Relaxed structures: Pd9Sn2Bi

In Pd9Sn2Bi, one Sn atom in 4 was replaced by Al, Zn or Pb. All runs used one cell of 24 atoms, in which the atoms and the lattice relaxed.

Pd9Sn2Bi (P4/mmm), relaxed in BEEF-vdW (VASP):
{"group": "P4/mmm", "cell": {"a": 4.114, "c": 12.283}, "sites": [["Bi", "1c", 0.5, 0.5, 0], ["Pd", "1a", 0, 0, 0], ["Pd", "2e", 0, 0.5, 0.5], ["Pd", "2g", 0, 0, 0.336], ["Pd", "4i", 0, 0.5, 0.1741], ["Sn", "2h", 0.5, 0.5, 0.3374]]}

Pd9Sn2Bi (P4/mmm), relaxed in HSE06 (our DFT code):
{"group": "P4/mmm", "cell": {"a": 4.033, "c": 12.046}, "sites": [["Bi", "1c", 0.5, 0.5, 0], ["Pd", "1a", 0, 0, 0], ["Pd", "2e", 0, 0.5, 0.5], ["Pd", "2g", 0, 0, 0.3353], ["Pd", "4i", 0, 0.5, 0.1727], ["Sn", "2h", 0.5, 0.5, 0.3373]]}

Al substituting for Sn in Pd9Sn2Bi (P4/mmm), 1 in 4, relaxed in r2SCAN (our DFT code):
{"group": "I4mm", "cell": {"a": 5.683, "c": 24.012}, "sites": [["Al", "2a", 0, 0, 0.8306], ["Bi", "2a", 0, 0, 0.4977], ["Bi", "2a", 0, 0, 0.9992], ["Pd", "4b", 0, 0.5, 0.1683], ["Pd", "4b", 0, 0.5, 0.3323], ["Pd", "4b", 0, 0.5, 0.4995], ["Pd", "8c", 0.2457, 0.2457, 0.9114], ["Pd", "8c", 0.2462, 0.2462, 0.7521], ["Pd", "8c", 0.2499, 0.2499, 0.5866], ["Sn", "2a", 0, 0, 0.1709], ["Sn", "2a", 0, 0, 0.3312], ["Sn", "2a", 0, 0, 0.6699]]}

Al substituting for Sn in Pd9Sn2Bi (P4/mmm), 1 in 4, relaxed in PBEsol (our DFT code):
{"group": "I4mm", "cell": {"a": 5.639, "c": 23.853}, "sites": [["Al", "2a", 0, 0, 0.8308], ["Bi", "2a", 0, 0, 0.4978], ["Bi", "2a", 0, 0, 0.9992], ["Pd", "4b", 0, 0.5, 0.1681], ["Pd", "4b", 0, 0.5, 0.3324], ["Pd", "4b", 0, 0.5, 0.4996], ["Pd", "8c", 0.246, 0.246, 0.9118], ["Pd", "8c", 0.2464, 0.2464, 0.752], ["Pd", "8c", 0.25, 0.25, 0.5863], ["Sn", "2a", 0, 0, 0.1709], ["Sn", "2a", 0, 0, 0.3312], ["Sn", "2a", 0, 0, 0.6697]]}

Al substituting for Sn in Pd9Sn2Bi (P4/mmm), 1 in 4, relaxed in BEEF-vdW (VASP):
{"group": "I4mm", "cell": {"a": 5.786, "c": 24.415}, "sites": [["Al", "2a", 0, 0, 0.8306], ["Bi", "2a", 0, 0, 0.4975], ["Bi", "2a", 0, 0, 0.9992], ["Pd", "4b", 0, 0.5, 0.1686], ["Pd", "4b", 0, 0.5, 0.3321], ["Pd", "4b", 0, 0.5, 0.4994], ["Pd", "8c", 0.2453, 0.2453, 0.911], ["Pd", "8c", 0.2459, 0.2459, 0.7523], ["Pd", "8c", 0.2499, 0.2499, 0.5868], ["Sn", "2a", 0, 0, 0.1711], ["Sn", "2a", 0, 0, 0.3312], ["Sn", "2a", 0, 0, 0.6699]]}

Al substituting for Sn in Pd9Sn2Bi (P4/mmm), 1 in 4, relaxed in HSE06 (our DFT code):
{"group": "I4mm", "cell": {"a": 5.674, "c": 23.974}, "sites": [["Al", "2a", 0, 0, 0.8306], ["Bi", "2a", 0, 0, 0.4979], ["Bi", "2a", 0, 0, 0.999], ["Pd", "4b", 0, 0.5, 0.1682], ["Pd", "4b", 0, 0.5, 0.3324], ["Pd", "4b", 0, 0.5, 0.4995], ["Pd", "8c", 0.2461, 0.2461, 0.912], ["Pd", "8c", 0.2465, 0.2465, 0.752], ["Pd", "8c", 0.25, 0.25, 0.0862], ["Sn", "2a", 0, 0, 0.1709], ["Sn", "2a", 0, 0, 0.3312], ["Sn", "2a", 0, 0, 0.6699]]}

Zn substituting for Sn in Pd9Sn2Bi (P4/mmm), 1 in 4, relaxed in r2SCAN (our DFT code):
{"group": "I4mm", "cell": {"a": 5.682, "c": 24.027}, "sites": [["Bi", "2a", 0, 0, 0.4973], ["Bi", "2a", 0, 0, 0.9984], ["Pd", "4b", 0, 0.5, 0.0001], ["Pd", "4b", 0, 0.5, 0.168], ["Pd", "4b", 0, 0.5, 0.3322], ["Pd", "8c", 0.2472, 0.2472, 0.9121], ["Pd", "8c", 0.2475, 0.2475, 0.7514], ["Pd", "8c", 0.2499, 0.2499, 0.0865], ["Sn", "2a", 0, 0, 0.1714], ["Sn", "2a", 0, 0, 0.3309], ["Sn", "2a", 0, 0, 0.6703], ["Zn", "2a", 0, 0, 0.8311]]}

Zn substituting for Sn in Pd9Sn2Bi (P4/mmm), 1 in 4, relaxed in PBEsol (our DFT code):
{"group": "I4mm", "cell": {"a": 5.639, "c": 23.854}, "sites": [["Bi", "2a", 0, 0, 0.4973], ["Bi", "2a", 0, 0, 0.9986], ["Pd", "4b", 0, 0.5, 0], ["Pd", "4b", 0, 0.5, 0.1678], ["Pd", "4b", 0, 0.5, 0.3324], ["Pd", "8c", 0.2471, 0.2471, 0.9123], ["Pd", "8c", 0.2474, 0.2474, 0.7515], ["Pd", "8c", 0.2499, 0.2499, 0.0862], ["Sn", "2a", 0, 0, 0.1712], ["Sn", "2a", 0, 0, 0.3311], ["Sn", "2a", 0, 0, 0.6701], ["Zn", "2a", 0, 0, 0.8312]]}

Zn substituting for Sn in Pd9Sn2Bi (P4/mmm), 1 in 4, relaxed in BEEF-vdW (VASP):
{"group": "I4mm", "cell": {"a": 5.786, "c": 24.461}, "sites": [["Bi", "2a", 0, 0, 0.4974], ["Bi", "2a", 0, 0, 0.9985], ["Pd", "4b", 0, 0.5, 0.0001], ["Pd", "4b", 0, 0.5, 0.168], ["Pd", "4b", 0, 0.5, 0.3322], ["Pd", "8c", 0.2474, 0.2474, 0.9121], ["Pd", "8c", 0.2477, 0.2477, 0.7513], ["Pd", "8c", 0.2499, 0.2499, 0.0866], ["Sn", "2a", 0, 0, 0.1713], ["Sn", "2a", 0, 0, 0.3308], ["Sn", "2a", 0, 0, 0.6704], ["Zn", "2a", 0, 0, 0.8311]]}

Zn substituting for Sn in Pd9Sn2Bi (P4/mmm), 1 in 4, relaxed in HSE06 (our DFT code):
{"group": "I4mm", "cell": {"a": 5.673, "c": 24.02}, "sites": [["Bi", "2a", 0, 0, 0.4977], ["Bi", "2a", 0, 0, 0.9981], ["Pd", "4b", 0, 0.5, 0.0002], ["Pd", "4b", 0, 0.5, 0.1676], ["Pd", "4b", 0, 0.5, 0.3324], ["Pd", "8c", 0.2482, 0.2482, 0.751], ["Pd", "8c", 0.2482, 0.2482, 0.9129], ["Pd", "8c", 0.2498, 0.2498, 0.086], ["Sn", "2a", 0, 0, 0.1712], ["Sn", "2a", 0, 0, 0.3308], ["Sn", "2a", 0, 0, 0.6704], ["Zn", "2a", 0, 0, 0.8312]]}

Pb substituting for Sn in Pd9Sn2Bi (P4/mmm), 1 in 4, relaxed in r2SCAN (our DFT code):
{"group": "I4mm", "cell": {"a": 5.731, "c": 24.202}, "sites": [["Bi", "2a", 0, 0, 0.5012], ["Bi", "2a", 0, 0, 0.9998], ["Pb", "2a", 0, 0, 0.8315], ["Pd", "4b", 0, 0.5, 0.0005], ["Pd", "4b", 0, 0.5, 0.1673], ["Pd", "4b", 0, 0.5, 0.3322], ["Pd", "8c", 0.247, 0.247, 0.4146], ["Pd", "8c", 0.2474, 0.2474, 0.2486], ["Pd", "8c", 0.2499, 0.2499, 0.0868], ["Sn", "2a", 0, 0, 0.1677], ["Sn", "2a", 0, 0, 0.3311], ["Sn", "2a", 0, 0, 0.6686]]}

Pb substituting for Sn in Pd9Sn2Bi (P4/mmm), 1 in 4, relaxed in PBEsol (our DFT code):
{"group": "I4mm", "cell": {"a": 5.684, "c": 24.023}, "sites": [["Bi", "2a", 0, 0, 0.501], ["Bi", "2a", 0, 0, 0.9999], ["Pb", "2a", 0, 0, 0.8315], ["Pd", "4b", 0, 0.5, 0.0005], ["Pd", "4b", 0, 0.5, 0.1672], ["Pd", "4b", 0, 0.5, 0.3324], ["Pd", "8c", 0.2474, 0.2474, 0.4148], ["Pd", "8c", 0.2477, 0.2477, 0.2487], ["Pd", "8c", 0.2499, 0.2499, 0.0865], ["Sn", "2a", 0, 0, 0.1678], ["Sn", "2a", 0, 0, 0.3312], ["Sn", "2a", 0, 0, 0.6685]]}

Pb substituting for Sn in Pd9Sn2Bi (P4/mmm), 1 in 4, relaxed in BEEF-vdW (VASP):
{"group": "I4mm", "cell": {"a": 5.84, "c": 24.631}, "sites": [["Bi", "2a", 0, 0, 0.5013], ["Bi", "2a", 0, 0, 0.9999], ["Pb", "2a", 0, 0, 0.8315], ["Pd", "4b", 0, 0.5, 0.0006], ["Pd", "4b", 0, 0.5, 0.1674], ["Pd", "4b", 0, 0.5, 0.332], ["Pd", "8c", 0.2468, 0.2468, 0.4145], ["Pd", "8c", 0.2472, 0.2472, 0.2484], ["Pd", "8c", 0.25, 0.25, 0.087], ["Sn", "2a", 0, 0, 0.1676], ["Sn", "2a", 0, 0, 0.3311], ["Sn", "2a", 0, 0, 0.6686]]}

Pb substituting for Sn in Pd9Sn2Bi (P4/mmm), 1 in 4, relaxed in HSE06 (our DFT code):
{"group": "I4mm", "cell": {"a": 5.721, "c": 24.149}, "sites": [["Bi", "2a", 0, 0, 0.5012], ["Bi", "2a", 0, 0, 0.9999], ["Pb", "2a", 0, 0, 0.8316], ["Pd", "4b", 0, 0.5, 0.0005], ["Pd", "4b", 0, 0.5, 0.1672], ["Pd", "4b", 0, 0.5, 0.3323], ["Pd", "8c", 0.2473, 0.2473, 0.4149], ["Pd", "8c", 0.2477, 0.2477, 0.2487], ["Pd", "8c", 0.2499, 0.2499, 0.0864], ["Sn", "2a", 0, 0, 0.1678], ["Sn", "2a", 0, 0, 0.3312], ["Sn", "2a", 0, 0, 0.6684]]}
